Trigonal Li4V5O12 from first principles

The starting structure is that of Na4Ti5O12 (P-3), with Ti replaced by V, and Na replaced by Li.

VASP relaxed the atoms and the lattice in PBE+U, with PBE PAW potentials (Li_sv, O, V_pv), a 520 eV cutoff, Gaussian smearing of 0.05 eV, U = 3.25 eV on V d and 5×5×3 k-points along the computed cell's own vectors. r2SCAN was run once at that geometry, with no U, from the same starting spins. The spins are collinear and spin–orbit coupling is left out, so no moment has an orbital part. An atom's moment is the part within a sphere round it, so the atoms' moments needn't add up to the cell's. In a test, such moments on V to Ni lay typically 0.2 to 0.4 μB from measured ordered moments. In a test, a search of spin orders like the one below ended with antiparallel spins for three in four known antiferromagnets, and with parallel ones for seven in eight ferromagnets.

Computing times, on virtual CPUs of a shared Intel Xeon server
Method | k-points | Work | Runs | Total CPU time
PBE+U (VASP) | 5×5×3 | 1 cell of 21 atoms, relaxed | 15 | 14 h
r2SCAN (VASP) | 5×5×3 | 1 cell of 21 atoms, fixed geometry | 1 | 45 min
A total includes any relaxation, mostly from another method's geometry, and further runs for band edges, spin states, other properties or references, whose cells and meshes can differ.

A machine-learned potential finds that the relaxed structure, once disturbed, distorts and gains about 8 meV per atom or more. In a metal, r2SCAN tends to overstate moments. The PBE+U formation energy is against the pure elements, each relaxed by the same method but with no U on V. It includes the fitted corrections of Wang et al. (2021) that the Materials Project uses: −0.687 eV for each O and −1.700 eV for each V. In a test on known compounds, such values lay typically 0.05 eV per atom from measured enthalpies, and over 0.18 in one case of ten. It doesn't show whether the crystal is stable against other compounds.

The crystal is trigonal (P-3). Its 21-atom cell in fractional coordinates:
a, b, c = 5.105, 5.105, 9.378 Å; α, β, γ = 90°, 90°, 120°
Li 0.6667 0.3333 0.4071
Li 0.3333 0.6667 0.5929
Li 0 0 0.8075
Li 0 0 0.1925
O 0.3866 0.022 0.8808
O 0.6354 0.6134 0.8808
O 0.978 0.3646 0.8808
O 0.7093 0.0469 0.6276
O 0.9531 0.6624 0.6276
O 0.022 0.6354 0.1192
O 0.6624 0.7093 0.3724
O 0.0469 0.3376 0.3724
O 0.6134 0.978 0.1192
O 0.3376 0.2907 0.6276
O 0.3646 0.3866 0.1192
O 0.2907 0.9531 0.3724
V 0.3333 0.6667 0.9719
V 0 0 0.5
V 0.3333 0.6667 0.2808
V 0.6667 0.3333 0.0281
V 0.6667 0.3333 0.7192

Spin moments in μB, in the same order of atoms:
PBE+U: 0.00 0.00 0.00 0.00 −0.03 −0.03 −0.03 −0.07 −0.07 −0.03 −0.07 −0.07 −0.03 −0.07 −0.03 −0.07 1.04 1.79 0.75 1.04 0.75
r2SCAN: 0.00 0.00 0.00 0.00 −0.05 −0.05 −0.05 −0.07 −0.07 −0.05 −0.07 −0.07 −0.05 −0.07 −0.05 −0.07 1.10 1.72 0.75 1.10 0.75

Net spin moment of the 21-atom cell: PBE+U gives 5.00 μB, r2SCAN gives 5.00 μB
Formation energy: PBE+U gives −2.435 eV/atom
Volume: PBE+U gives 10.08 Å³ per atom

In PBE+U the state given has parallel spins, and no gap or one of under 0.1 eV. Its spins started with sizes of 3 μB on V. The crystal was first relaxed from a start with parallel spins, and two other patterns of signs were then tried at that geometry. The first state is the one given. The nearest other had antiparallel spins that don't cancel, with a net moment of 3.00 μB for this cell, and lay 116 meV per atom of V above it. An order that wasn't tried may lie lower. The relaxation kept the symmetry of the atoms and their starting spins. Any distortions of under 0.02 Å were then averaged out.